Relaxed structures: Al2O3

In Al2O3, every Al atom was replaced by Sc, Ga or In. Each began in the structure of Al2O3, and the atoms and the lattice relaxed within its symmetry.

Ga2O3 (C2/m), held on the lattice of Al2O3, relaxed in PBEsol (VASP):
{"group": "C2/m", "cell": {"a": 11.809, "b": 2.921, "c": 5.638, "beta": 104.08}, "sites": [["Ga", "4i", 0.0954, 0, 0.7993], ["Ga", "4i", 0.1598, 0.5, 0.3124], ["O", "4i", 0.0035, 0.5, 0.7544], ["O", "4i", 0.1692, 0, 0.5531], ["O", "4i", 0.1796, 0, 0.1105]]}
